Relaxed structures: Cu4Zn4AsP3

Biaxial strain was applied to Cu4Zn4AsP3 in the (001) plane. Positive strain is tensile. The atoms and the rest of the lattice relaxed, so that the only stress is the imposed one.

Cu4Zn4AsP3 (P-43m), -3% biaxial strain in the (001) plane, relaxed in PBE (VASP):
{"group": "P-42m", "cell": {"a": 5.576, "c": 5.968}, "sites": [["As", "1c", 0, 0, 0.5], ["Cu", "4n", 0.2608, 0.2608, 0.2379], ["P", "1b", 0.5, 0.5, 0.5], ["P", "2e", 0, 0.5, 0], ["Zn", "4n", 0.2524, 0.2524, 0.753]]}

Cu4Zn4AsP3 (P-43m), -1.5% biaxial strain in the (001) plane, relaxed in PBE (VASP):
{"group": "P-42m", "cell": {"a": 5.662, "c": 5.862}, "sites": [["As", "1c", 0, 0, 0.5], ["Cu", "4n", 0.2614, 0.2614, 0.2368], ["P", "1b", 0.5, 0.5, 0.5], ["P", "2e", 0, 0.5, 0], ["Zn", "4n", 0.2527, 0.2527, 0.7524]]}

Cu4Zn4AsP3 (P-43m), +1.5% biaxial strain in the (001) plane, relaxed in PBE (VASP):
{"group": "P-42m", "cell": {"a": 5.834, "c": 5.631}, "sites": [["As", "1c", 0, 0, 0.5], ["Cu", "4n", 0.2641, 0.2641, 0.2383], ["P", "1b", 0.5, 0.5, 0.5], ["P", "2e", 0, 0.5, 0], ["Zn", "4n", 0.2519, 0.2519, 0.7523]]}

Cu4Zn4AsP3 (P-43m), +3% biaxial strain in the (001) plane, relaxed in PBE (VASP):
{"group": "P-42m", "cell": {"a": 5.92, "c": 5.531}, "sites": [["As", "1c", 0, 0, 0.5], ["Cu", "4n", 0.265, 0.265, 0.2379], ["P", "1b", 0.5, 0.5, 0.5], ["P", "2e", 0, 0.5, 0], ["Zn", "4n", 0.2517, 0.2517, 0.7514]]}

Cu4Zn4AsP3 (P-43m), +3% biaxial strain in the (001) plane, other dimensions held, relaxed in PBE (VASP) (doubtful):
{"group": "P-42m", "cell": {"a": 5.92, "c": 5.748}, "sites": [["As", "1c", 0, 0, 0.5], ["Cu", "4n", 0.269, 0.269, 0.2326], ["P", "1b", 0.5, 0.5, 0.5], ["P", "2e", 0, 0.5, 0], ["Zn", "4n", 0.2501, 0.2501, 0.7502]]}
